Relaxed structures: Zr4RhGa

One point defect at a time was put into Zr4RhGa: Rh-on-Zr antisite; Rh vacancy; O interstitial. The perfect cell has 24 atoms. Its lattice was held, and the atoms relaxed.

Zr4RhGa (I422), relaxed in PBEsol:
{"group": "I422", "cell": {"a": 6.628, "c": 5.272}, "sites": [["Ga", "2b", 0, 0, 0.5], ["Rh", "2a", 0, 0, 0], ["Zr", "8j", 0.1585, 0.3415, 0.25]]}

Zr4RhGa (I422), relaxed in r2SCAN+D3(BJ):
{"group": "I422", "cell": {"a": 6.647, "c": 5.321}, "sites": [["Ga", "2b", 0, 0, 0.5], ["Rh", "2a", 0, 0, 0], ["Zr", "8j", 0.1587, 0.3413, 0.25]]}

A neutral Rh-on-Zr antisite in Zr4RhGa (I422), 24-atom cell, relaxed in r2SCAN:
24
Lattice="6.6819 0 -5.3505 0 -6.6819 5.3505 0 -6.6819 -5.3505" pbc="T T T"
Zr 4.474 -7.754 -6.741
Zr 5.621 -4.472 -6.699
Rh 6.68 -6.727 -5.397
Ga 3.373 -3.399 -5.313
Ga 3.292 -9.876 -5.239
Zr 4.412 -12.293 -4.013
Zr 5.631 -8.969 -3.993
Rh 2.353 -7.67 -4.013
Zr 4.19 -5.833 -4.013
Zr 1.053 -4.392 -4.033
Zr 5.622 -2.31 -4.007
Ga 0.146 -6.731 -2.786
Ga 6.624 -6.65 -2.712
Rh 3.353 -10.022 -2.635
Rh 3.295 -3.343 -2.629
Zr 2.287 -12.296 -1.396
Zr 1.165 -8.954 -1.406
Zr 4.409 -7.736 -1.279
Zr 2.269 -5.549 -1.285
Zr 5.55 -4.402 -1.327
Zr 1.069 -2.176 -1.269
Zr 2.282 -7.74 1.338
Zr 1.031 -4.401 1.332
Rh 0.001 -6.67 5.31

A neutral Rh-on-Zr antisite in Zr4RhGa (I422), 24-atom cell, relaxed in PBEsol:
24
Lattice="6.6278 0 -5.2723 0 -6.6278 5.2723 0 -6.6278 -5.2723" pbc="T T T"
Zr 4.434 -7.686 -6.647
Zr 5.586 -4.429 -6.602
Rh 6.622 -6.657 -5.312
Ga 3.269 -9.8 -5.176
Ga 3.349 -3.369 -5.236
Zr 4.377 -12.193 -3.954
Rh 2.315 -7.627 -3.954
Zr 4.153 -5.789 -3.954
Zr 1.043 -4.357 -3.972
Zr 5.589 -2.285 -3.955
Zr 5.585 -8.898 -3.936
Ga 0.142 -6.672 -2.733
Ga 6.572 -6.592 -2.672
Rh 3.324 -9.942 -2.596
Rh 3.284 -3.32 -2.597
Zr 2.266 -12.209 -1.359
Zr 1.14 -8.886 -1.37
Zr 4.36 -7.676 -1.277
Zr 2.256 -5.507 -1.262
Zr 5.512 -4.355 -1.307
Zr 1.055 -2.174 -1.266
Zr 2.27 -7.672 1.318
Zr 1.029 -4.353 1.319
Rh 0 -6.618 5.232

A neutral Rh-on-Zr antisite in Zr4RhGa (I422), 24-atom cell, relaxed in r2SCAN+D3(BJ):
24
Lattice="6.6467 0 -5.3209 0 -6.6467 5.3209 0 -6.6467 -5.3209" pbc="T T T"
Zr 4.448 -7.712 -6.704
Zr 5.595 -4.446 -6.663
Rh 6.644 -6.688 -5.365
Ga 3.356 -3.38 -5.284
Ga 3.274 -9.825 -5.214
Zr 4.388 -12.229 -3.991
Zr 5.601 -8.925 -3.972
Rh 2.337 -7.633 -3.991
Zr 4.174 -5.797 -3.991
Zr 1.045 -4.369 -4.01
Zr 5.599 -2.299 -3.988
Ga 0.145 -6.696 -2.767
Ga 6.59 -6.614 -2.697
Rh 3.333 -9.967 -2.62
Rh 3.282 -3.327 -2.617
Zr 2.275 -12.238 -1.382
Zr 1.15 -8.909 -1.39
Zr 4.379 -7.695 -1.278
Zr 2.258 -5.522 -1.277
Zr 5.524 -4.375 -1.318
Zr 1.061 -2.173 -1.271
Zr 2.276 -7.694 1.33
Zr 1.025 -4.371 1.328
Rh 0.003 -6.637 5.281

A neutral Rh vacancy in Zr4RhGa (I422), 24-atom cell, relaxed in r2SCAN:
{"group": "I422", "cell": {"a": 9.45, "c": 10.701}, "sites": [["Ga", "4c", 0, 0.5, 0], ["Ga", "4e", 0, 0, 0.2528], ["Rh", "2b", 0, 0, 0.5], ["Rh", "4d", 0, 0.5, 0.25], ["Zr", "16k", 0.0897, 0.2505, 0.875], ["Zr", "16k", 0.0933, 0.2499, 0.3755]]}

A neutral Rh vacancy in Zr4RhGa (I422), 24-atom cell, relaxed in PBEsol:
{"group": "I422", "cell": {"a": 9.373, "c": 10.545}, "sites": [["Ga", "4c", 0, 0.5, 0], ["Ga", "4e", 0, 0, 0.2513], ["Rh", "2b", 0, 0, 0.5], ["Rh", "4d", 0, 0.5, 0.25], ["Zr", "16k", 0.0908, 0.2502, 0.8755], ["Zr", "16k", 0.0933, 0.2497, 0.3751]]}

A neutral Rh vacancy in Zr4RhGa (I422), 24-atom cell, relaxed in r2SCAN+D3(BJ):
{"group": "I422", "cell": {"a": 9.4, "c": 10.642}, "sites": [["Ga", "4c", 0, 0.5, 0], ["Ga", "4e", 0, 0, 0.2525], ["Rh", "2b", 0, 0, 0.5], ["Rh", "4d", 0, 0.5, 0.25], ["Zr", "16k", 0.0901, 0.2499, 0.8754], ["Zr", "16k", 0.0935, 0.25, 0.3755]]}

A neutral O interstitial in Zr4RhGa (I422), 24-atom cell, relaxed in r2SCAN:
{"group": "F222", "cell": {"a": 10.701, "b": 13.364, "c": 13.364}, "sites": [["Ga", "8g", 0, 0, 0.2521], ["Ga", "8h", 0.25, 0.25, 0.0002], ["O", "4a", 0, 0, 0], ["Rh", "8f", 0, 0.2498, 0], ["Rh", "8i", 0.25, 0.0011, 0.25], ["Zr", "16k", 0.1214, 0.1719, 0.3294], ["Zr", "16k", 0.1268, 0.0787, 0.579], ["Zr", "16k", 0.127, 0.0841, 0.085], ["Zr", "16k", 0.1297, 0.174, 0.8266]]}

A neutral O interstitial in Zr4RhGa (I422), 24-atom cell, relaxed in PBEsol:
{"group": "F222", "cell": {"a": 10.545, "b": 13.256, "c": 13.256}, "sites": [["Ga", "8g", 0, 0, 0.2524], ["Ga", "8h", 0.25, 0.25, 0.0001], ["O", "4a", 0, 0, 0], ["Rh", "8f", 0, 0.25, 0], ["Rh", "8i", 0.25, 0.0007, 0.25], ["Zr", "16k", 0.1212, 0.1722, 0.3292], ["Zr", "16k", 0.1269, 0.0786, 0.5785], ["Zr", "16k", 0.1276, 0.0841, 0.085], ["Zr", "16k", 0.1294, 0.1738, 0.8266]]}

A neutral O interstitial in Zr4RhGa (I422), 24-atom cell, relaxed in r2SCAN+D3(BJ):
{"group": "F222", "cell": {"a": 10.642, "b": 13.293, "c": 13.293}, "sites": [["Ga", "8g", 0, 0, 0.2522], ["Ga", "8h", 0.25, 0.25, 0.0002], ["O", "4a", 0, 0, 0], ["Rh", "8f", 0, 0.2494, 0], ["Rh", "8i", 0.25, 0.0008, 0.25], ["Zr", "16k", 0.1214, 0.1721, 0.3291], ["Zr", "16k", 0.1267, 0.0785, 0.5786], ["Zr", "16k", 0.1276, 0.0841, 0.0852], ["Zr", "16k", 0.1297, 0.174, 0.8267]]}
